Trigonal AlWAs2 from first principles

AlWAs2 was derived from WN (P63mc) by replacing N by As, then making a 1 + 1 superlattice of W and Al (0001) planes.

PBE: plane-wave DFT (VASP), gave the structure

Computing times, on virtual CPUs of a shared server
Method | k-points | One run
PBE (VASP) | 14×14×4 | 38 s on 1 CPU
r2SCAN (VASP) | 14×14×4 | 2.4 min on 1 CPU
One run is the wall time to compute the 4-atom cell from scratch, at fixed geometry with those k-points, plus any analysis of its bands, orbitals and charges, which differs between methods.

A machine-learned potential finds that this structure, once disturbed, distorts and gains at least 292 meV per atom. The density of states is a broadened average over interpolated bands, and can be 20% or more from the value at the Fermi level itself.

Property | PBE
Formation energy (eV/atom) | 0.387
Volume per atom (Å³) | 18.32
Density of states within 0.4 eV of E_F (states/eV per atom) | 0.77

It has no band gap in PBE, and the states at the Fermi level are mainly W d and As p. The machine-learned potential MACE-MPA-0 has no result, as it relaxes the crystal to another structure.

At 0 K, PBE finds it unstable, with imaginary vibration at the zone centre (down to 55i cm⁻¹). In PBE it is unstable against its elements.

The crystal is trigonal (P3m1). Its primitive cell in POSCAR format:
AlWAs2
1.0
2.9507 0 0
-1.4754 2.5554 0
0 0 9.7172
As Al W
2 1 1
Direct
0.6667 0.3333 0.9665
0.3333 0.6667 0.4315
0.6667 0.3333 0.6831
0.3333 0.6667 0.1689